Relaxed structures: Nb2Rh9Zn

One point defect at a time was put into Nb2Rh9Zn: Nb-on-Zn antisite; Zn-on-Nb antisite; Rh vacancy (site 1 of 4). The perfect cell has 48 atoms. Its lattice was held, and the atoms relaxed.

A neutral Nb-on-Zn antisite in Nb2Rh9Zn (P4/mmm), 48-atom cell, relaxed in r2SCAN:
{"group": "I4/mmm", "cell": {"a": 7.706, "c": 22.985}, "sites": [["Nb", "2a", 0, 0, 0], ["Nb", "4e", 0, 0, 0.1636], ["Nb", "4e", 0, 0, 0.3374], ["Nb", "8g", 0, 0.5, 0.166], ["Rh", "8h", 0.2478, 0.2478, 0.5], ["Rh", "16m", 0.2499, 0.2499, 0.1668], ["Rh", "16n", 0, 0.2496, 0.083], ["Rh", "16n", 0, 0.25, 0.2498], ["Rh", "16n", 0, 0.2519, 0.4169], ["Zn", "2b", 0, 0, 0.5], ["Zn", "4c", 0, 0.5, 0]]}

A neutral Nb-on-Zn antisite in Nb2Rh9Zn (P4/mmm), 48-atom cell, relaxed in PBEsol:
{"group": "I4/mmm", "cell": {"a": 7.662, "c": 22.885}, "sites": [["Nb", "2a", 0, 0, 0], ["Nb", "4e", 0, 0, 0.1638], ["Nb", "4e", 0, 0, 0.337], ["Nb", "8g", 0, 0.5, 0.166], ["Rh", "8h", 0.2478, 0.2478, 0.5], ["Rh", "16m", 0.2499, 0.2499, 0.1668], ["Rh", "16n", 0, 0.2496, 0.083], ["Rh", "16n", 0, 0.25, 0.2497], ["Rh", "16n", 0, 0.2517, 0.4169], ["Zn", "2b", 0, 0, 0.5], ["Zn", "4c", 0, 0.5, 0]]}

A neutral Zn-on-Nb antisite in Nb2Rh9Zn (P4/mmm), 48-atom cell, relaxed in r2SCAN:
{"group": "I4mm", "cell": {"a": 7.706, "c": 22.985}, "sites": [["Nb", "2a", 0, 0, 0.3362], ["Nb", "2a", 0, 0, 0.664], ["Nb", "2a", 0, 0, 0.8364], ["Nb", "4b", 0, 0.5, 0.1629], ["Nb", "4b", 0, 0.5, 0.3346], ["Rh", "8c", 0.2499, 0.2499, 0.6669], ["Rh", "8c", 0.2499, 0.2499, 0.5], ["Rh", "8c", 0.25, 0.25, 0.3332], ["Rh", "8d", 0, 0.2474, 0.0831], ["Rh", "8d", 0, 0.249, 0.5828], ["Rh", "8d", 0, 0.2496, 0.75], ["Rh", "8d", 0, 0.2496, 0.2498], ["Rh", "8d", 0, 0.25, 0.4171], ["Rh", "8d", 0, 0.2506, 0.9171], ["Zn", "2a", 0, 0, 0.1653], ["Zn", "2a", 0, 0, 0.4993], ["Zn", "2a", 0, 0, 0.9995], ["Zn", "4b", 0, 0.5, 0.0017]]}

A neutral Zn-on-Nb antisite in Nb2Rh9Zn (P4/mmm), 48-atom cell, relaxed in PBEsol:
{"group": "I4mm", "cell": {"a": 7.662, "c": 22.885}, "sites": [["Nb", "2a", 0, 0, 0.3359], ["Nb", "2a", 0, 0, 0.664], ["Nb", "2a", 0, 0, 0.8362], ["Nb", "4b", 0, 0.5, 0.1633], ["Nb", "4b", 0, 0.5, 0.3346], ["Rh", "8c", 0.2498, 0.2498, 0.5], ["Rh", "8c", 0.2499, 0.2499, 0.6669], ["Rh", "8c", 0.25, 0.25, 0.3333], ["Rh", "8d", 0, 0.2475, 0.0831], ["Rh", "8d", 0, 0.2493, 0.5828], ["Rh", "8d", 0, 0.2497, 0.2498], ["Rh", "8d", 0, 0.2497, 0.7499], ["Rh", "8d", 0, 0.2499, 0.4171], ["Rh", "8d", 0, 0.2505, 0.9171], ["Zn", "2a", 0, 0, 0.1654], ["Zn", "2a", 0, 0, 0.4995], ["Zn", "2a", 0, 0, 0.9996], ["Zn", "4b", 0, 0.5, 0.0015]]}

A neutral Rh vacancy (site 1 of 4) in Nb2Rh9Zn (P4/mmm), 48-atom cell, relaxed in r2SCAN:
{"group": "I4/mmm", "cell": {"a": 7.706, "c": 22.985}, "sites": [["Nb", "16m", 0.25, 0.25, 0.1632], ["Rh", "2b", 0, 0, 0.5], ["Rh", "4c", 0, 0.5, 0], ["Rh", "4e", 0, 0, 0.1658], ["Rh", "4e", 0, 0, 0.3327], ["Rh", "8g", 0, 0.5, 0.1659], ["Rh", "16n", 0, 0.2487, 0.4174], ["Rh", "16n", 0, 0.2496, 0.0824], ["Rh", "16n", 0, 0.2503, 0.2495], ["Zn", "8h", 0.2486, 0.2486, 0]]}

A neutral Rh vacancy (site 1 of 4) in Nb2Rh9Zn (P4/mmm), 48-atom cell, relaxed in PBEsol:
{"group": "I4/mmm", "cell": {"a": 7.662, "c": 22.885}, "sites": [["Nb", "16m", 0.25, 0.25, 0.3366], ["Rh", "2a", 0, 0, 0], ["Rh", "4c", 0, 0.5, 0], ["Rh", "4e", 0, 0, 0.1672], ["Rh", "4e", 0, 0, 0.3342], ["Rh", "8g", 0, 0.5, 0.1659], ["Rh", "16n", 0, 0.2488, 0.0826], ["Rh", "16n", 0, 0.2496, 0.4176], ["Rh", "16n", 0, 0.2502, 0.2504], ["Zn", "8h", 0.248, 0.248, 0.5]]}
